Relaxed structures: MgCd2Zn2O5

A uniaxial stress strained MgCd2Zn2O5 along [100]. Positive strain is tensile. Indices refer to the conventional cell of the ordered crystal (C2/m). On the tetragonal axes of the simpler crystal in which Zn and Cd aren't told apart, [100] is of the type <110>. The atoms and the rest of the lattice relaxed, so that the only stress is the imposed one.

MgCd2Zn2O5 (C2/m), -0.75% uniaxial strain along [100], relaxed in PBE (VASP):
{"group": "C2/m", "cell": {"a": 9.926, "b": 4.562, "c": 7.11, "beta": 134.22}, "sites": [["Cd", "4i", 0.0973, 0.5, 0.4023], ["Mg", "2a", 0, 0, 0], ["O", "2b", 0, 0.5, 0], ["O", "4i", 0.0822, 0, 0.389], ["O", "4i", 0.2283, 0.5, 0.8331], ["Zn", "4i", 0.2051, 0, 0.8084]]}

MgCd2Zn2O5 (C2/m), -1.5% uniaxial strain along [100], relaxed in PBE (VASP):
{"group": "C2/m", "cell": {"a": 9.851, "b": 4.571, "c": 7.092, "beta": 133.86}, "sites": [["Cd", "4i", 0.1951, 0, 0.5974], ["Mg", "2a", 0, 0, 0], ["O", "2b", 0, 0.5, 0], ["O", "4i", 0.1045, 0, 0.8321], ["O", "4i", 0.1946, 0.5, 0.6136], ["Zn", "4i", 0.1039, 0.5, 0.8096]]}

MgCd2Zn2O5 (C2/m), -2.25% uniaxial strain along [100], relaxed in PBE (VASP):
{"group": "C2/m", "cell": {"a": 9.776, "b": 4.58, "c": 7.07, "beta": 133.44}, "sites": [["Cd", "4i", 0.1952, 0, 0.597], ["Mg", "2a", 0, 0, 0], ["O", "2b", 0, 0.5, 0], ["O", "4i", 0.1043, 0, 0.831], ["O", "4i", 0.1962, 0.5, 0.6164], ["Zn", "4i", 0.1047, 0.5, 0.8111]]}

MgCd2Zn2O5 (C2/m), -2.25% uniaxial strain along [100], other dimensions held, relaxed in PBE (VASP):
{"group": "C2/m", "cell": {"a": 9.776, "b": 4.552, "c": 7.036, "beta": 133.79}, "sites": [["Cd", "4i", 0.0977, 0.5, 0.4031], ["Mg", "2a", 0, 0, 0], ["O", "2b", 0, 0.5, 0], ["O", "4i", 0.0814, 0, 0.387], ["O", "4i", 0.2278, 0.5, 0.8328], ["Zn", "4i", 0.2058, 0, 0.8086]]}
